Relaxed structures: NiPtAu2Ag4

Biaxial strain was applied to NiPtAu2Ag4 in the (001) plane. Positive strain is tensile. Indices refer to the conventional cell of the ordered crystal (Pm). On the hexagonal axes of the simpler crystal in which Ni and Pt aren't told apart, (001) is of the type {0001}. The atoms and the rest of the lattice relaxed, so that the only stress is the imposed one.

NiPtAu2Ag4 (Pm), relaxed in r2SCAN (VASP):
{"group": "Pm", "cell": {"a": 4.863, "b": 2.858, "c": 9.49, "beta": 100.66}, "sites": [["Ag", "1a", 0.2519, 0, 0.7576], ["Ag", "1a", 0.5016, 0, 0.5035], ["Ag", "1b", 0.0014, 0.5, 0.5032], ["Ag", "1b", 0.7615, 0.5, 0.7643], ["Au", "1a", 0.7485, 0, 0.246], ["Au", "1b", 0.2404, 0.5, 0.2394], ["Ni", "1a", 0.0001, 0, 0.0027], ["Pt", "1b", 0.4999, 0.5, 0.9996]]}

NiPtAu2Ag4 (Pm), relaxed in PBEsol (VASP):
{"group": "Pm", "cell": {"a": 4.82, "b": 2.826, "c": 9.378, "beta": 100.63}, "sites": [["Ag", "1a", 0.2514, 0, 0.7571], ["Ag", "1a", 0.5016, 0, 0.5035], ["Ag", "1b", 0.0013, 0.5, 0.5032], ["Ag", "1b", 0.7604, 0.5, 0.7633], ["Au", "1a", 0.7491, 0, 0.2462], ["Au", "1b", 0.2418, 0.5, 0.2407], ["Ni", "1a", 0.0004, 0, 0.0025], ["Pt", "1b", 0.4994, 0.5, 0.9996]]}

NiPtAu2Ag4 (Pm), -3% biaxial strain in the (001) plane, relaxed in r2SCAN (VASP):
{"group": "Pm", "cell": {"a": 4.717, "b": 2.772, "c": 9.757, "beta": 100.53}, "sites": [["Ag", "1a", 0.2551, 0, 0.7566], ["Ag", "1a", 0.5013, 0, 0.5044], ["Ag", "1b", 0.0013, 0.5, 0.5043], ["Ag", "1b", 0.7626, 0.5, 0.7649], ["Au", "1a", 0.7449, 0, 0.2478], ["Au", "1b", 0.2381, 0.5, 0.2382], ["Ni", "1a", 0.0012, 0, 0.0012], ["Pt", "1b", 0.5008, 0.5, 0.9989]]}

NiPtAu2Ag4 (Pm), -3% biaxial strain in the (001) plane, relaxed in PBEsol (VASP):
{"group": "Pm", "cell": {"a": 4.675, "b": 2.741, "c": 9.632, "beta": 100.38}, "sites": [["Ag", "1a", 0.2541, 0, 0.7564], ["Ag", "1a", 0.5014, 0, 0.5042], ["Ag", "1b", 0.0013, 0.5, 0.5042], ["Ag", "1b", 0.761, 0.5, 0.7637], ["Au", "1a", 0.7462, 0, 0.2476], ["Au", "1b", 0.2403, 0.5, 0.2399], ["Ni", "1a", 0.0009, 0, 0.0013], ["Pt", "1b", 0.5002, 0.5, 0.999]]}

NiPtAu2Ag4 (Pm), -1.5% biaxial strain in the (001) plane, relaxed in r2SCAN (VASP):
{"group": "Pm", "cell": {"a": 4.79, "b": 2.815, "c": 9.617, "beta": 100.49}, "sites": [["Ag", "1a", 0.2535, 0, 0.7572], ["Ag", "1a", 0.5017, 0, 0.5039], ["Ag", "1b", 0.0015, 0.5, 0.5037], ["Ag", "1b", 0.7618, 0.5, 0.7645], ["Au", "1a", 0.7469, 0, 0.2466], ["Au", "1b", 0.2398, 0.5, 0.2391], ["Ni", "1a", 0.0003, 0, 0.002], ["Pt", "1b", 0.5, 0.5, 0.9993]]}

NiPtAu2Ag4 (Pm), -1.5% biaxial strain in the (001) plane, relaxed in PBEsol (VASP):
{"group": "Pm", "cell": {"a": 4.748, "b": 2.784, "c": 9.501, "beta": 100.45}, "sites": [["Ag", "1a", 0.2527, 0, 0.7568], ["Ag", "1a", 0.5016, 0, 0.5039], ["Ag", "1b", 0.0013, 0.5, 0.5036], ["Ag", "1b", 0.7605, 0.5, 0.7634], ["Au", "1a", 0.7477, 0, 0.2467], ["Au", "1b", 0.2414, 0.5, 0.2405], ["Ni", "1a", 0.0006, 0, 0.0019], ["Pt", "1b", 0.4996, 0.5, 0.9993]]}

NiPtAu2Ag4 (Pm), +1.5% biaxial strain in the (001) plane, relaxed in r2SCAN (VASP):
{"group": "Pm", "cell": {"a": 4.936, "b": 2.901, "c": 9.362, "beta": 100.88}, "sites": [["Ag", "1a", 0.2505, 0, 0.758], ["Ag", "1a", 0.5015, 0, 0.503], ["Ag", "1b", 0.0013, 0.5, 0.5029], ["Ag", "1b", 0.7617, 0.5, 0.7642], ["Au", "1a", 0.7499, 0, 0.2456], ["Au", "1b", 0.2404, 0.5, 0.2394], ["Ni", "1a", 0, 0, 0.0032], ["Pt", "1b", 0.5001, 0.5, 0]]}

NiPtAu2Ag4 (Pm), +1.5% biaxial strain in the (001) plane, relaxed in PBEsol (VASP):
{"group": "Pm", "cell": {"a": 4.892, "b": 2.868, "c": 9.254, "beta": 100.83}, "sites": [["Ag", "1a", 0.2501, 0, 0.7574], ["Ag", "1a", 0.5016, 0, 0.5032], ["Ag", "1b", 0.0012, 0.5, 0.5029], ["Ag", "1b", 0.7605, 0.5, 0.7632], ["Au", "1a", 0.7503, 0, 0.2459], ["Au", "1b", 0.2418, 0.5, 0.2408], ["Ni", "1a", 0.0004, 0, 0.003], ["Pt", "1b", 0.4994, 0.5, 0.9999]]}

NiPtAu2Ag4 (Pm), +3% biaxial strain in the (001) plane, relaxed in r2SCAN (VASP):
{"group": "Pm", "cell": {"a": 5.009, "b": 2.944, "c": 9.234, "beta": 101.09}, "sites": [["Ag", "1a", 0.2491, 0, 0.7584], ["Ag", "1a", 0.5013, 0, 0.5026], ["Ag", "1b", 0.0012, 0.5, 0.5025], ["Ag", "1b", 0.7621, 0.5, 0.7641], ["Au", "1a", 0.7514, 0, 0.2453], ["Au", "1b", 0.2399, 0.5, 0.2392], ["Ni", "1a", 0.9998, 0, 0.0037], ["Pt", "1b", 0.5006, 0.5, 0.0003]]}

NiPtAu2Ag4 (Pm), +3% biaxial strain in the (001) plane, relaxed in PBEsol (VASP):
{"group": "Pm", "cell": {"a": 4.965, "b": 2.911, "c": 9.129, "beta": 101.06}, "sites": [["Ag", "1a", 0.2487, 0, 0.7577], ["Ag", "1a", 0.5016, 0, 0.5028], ["Ag", "1b", 0.0011, 0.5, 0.5025], ["Ag", "1b", 0.761, 0.5, 0.7632], ["Au", "1a", 0.7516, 0, 0.2456], ["Au", "1b", 0.2414, 0.5, 0.2408], ["Ni", "1a", 0.0005, 0, 0.0034], ["Pt", "1b", 0.4995, 0.5, 0.0002]]}

NiPtAu2Ag4 (Pm), +3% biaxial strain in the (001) plane, other dimensions held, relaxed in r2SCAN (VASP):
{"group": "Pm", "cell": {"a": 5.009, "b": 2.944, "c": 9.5, "beta": 100.98}, "sites": [["Ag", "1a", 0.2507, 0, 0.7597], ["Ag", "1a", 0.5009, 0, 0.502], ["Ag", "1b", 0.0011, 0.5, 0.5022], ["Ag", "1b", 0.7617, 0.5, 0.7655], ["Au", "1a", 0.7502, 0, 0.2445], ["Au", "1b", 0.2398, 0.5, 0.2376], ["Ni", "1a", 0.9995, 0, 0.0042], ["Pt", "1b", 0.5013, 0.5, 0.0006]]}

NiPtAu2Ag4 (Pm), +3% biaxial strain in the (001) plane, other dimensions held, relaxed in PBEsol (VASP):
{"group": "Pm", "cell": {"a": 4.965, "b": 2.911, "c": 9.388, "beta": 100.94}, "sites": [["Ag", "1a", 0.2502, 0, 0.7588], ["Ag", "1a", 0.5014, 0, 0.5022], ["Ag", "1b", 0.0011, 0.5, 0.5022], ["Ag", "1b", 0.7604, 0.5, 0.7644], ["Au", "1a", 0.7506, 0, 0.2446], ["Au", "1b", 0.2416, 0.5, 0.2396], ["Ni", "1a", 0.0006, 0, 0.0039], ["Pt", "1b", 0.4997, 0.5, 0.0005]]}
